Computed properties of Hf2PdTe6 (R-3)

Hf2PdTe6 was modelled from PdTe2 (P-3m1) by replacing 66.7% of the Pd by Hf in an ordered pattern.

Method
The geometry is from PBEsol (VASP, 450 eV cutoff) under symmetry constraints. Values from the machine-learned potential PET-OMAD-S and LDA (GPAW) follow a separate relaxation.

Computing times, on virtual CPUs of a shared Intel Xeon server
Method | k-points | One run
PBEsol (VASP) | 6×6×6 | not given
LDA (GPAW) | 6×6×6 | 4 min on 4 CPUs
PET-OMAD-S | n/a | under 1 s on 1 CPU
PBEsol+DMFT (w2dynamics) | 6×6×6 | not given
One run is the wall time to compute the 9-atom cell from scratch, at fixed geometry with those k-points, plus any analysis of its bands, orbitals and charges, which differs between methods. DMFT's k-points and times are for primitive cells, which can have fewer atoms, and one run covers its bands and all the iterations of its loop.

The cell's proportions changed by 40% as it relaxed. The density of states is a broadened average over interpolated bands, and can be 20% or more from the value at the Fermi level itself.

Structure
The crystal is trigonal (R-3). Its primitive cell in extended XYZ format, in Å:
9
Lattice="-3.8095 0 -6.7338 1.9047 3.2991 -6.7338 1.9047 -3.2991 -6.7338" pbc="T T T"
Hf 0 0 -20.185
Hf 0 0 -6.751
Pd 0 0 -13.468
Te -1.838 -1.043 -11.713
Te 1.823 -1.07 -11.713
Te 0.016 2.114 -11.713
Te -0.066 -2.256 -8.488
Te -1.92 1.185 -8.488
Te 1.987 1.07 -8.488

Properties
Property | Method and value
Formation energy (eV/atom) | PBEsol gives −0.570, PET-OMAD-S gives −0.567, LDA gives −0.575
Volume per atom (Å³) | PBEsol gives 28.21, PET-OMAD-S gives 27.89, LDA gives 26.90
Bulk modulus (GPa) | PBEsol gives 22, PET-OMAD-S gives 27
Density of states within 0.4 eV of E_F (states/eV per atom) | PBEsol gives 0.53, LDA gives 0.53
Shear modulus (GPa) | PBEsol gives 10, PET-OMAD-S gives 12

It has no band gap in PBEsol, and the states at the Fermi level are mainly Te p, Pd d and Hf d. BEEF-vdW in the program VASP disagrees on the volume per atom, giving 31.63 Å³. Dynamical mean-field theory (PBEsol+DMFT in w2dynamics; U = 5.1 eV and J = 0.7 eV on Pd d; a static U of 2 eV on Te p) describes the paramagnet at 600 K. Such results depend on U and J, and some true Mott insulators stay metals. The paramagnet is a Fermi liquid. It has a mass enhancement of 1.0 and no large unscreened d moment.

Stability
At 0 K, PBEsol finds it unstable, with imaginary vibration at the zone centre (down to 25i cm⁻¹).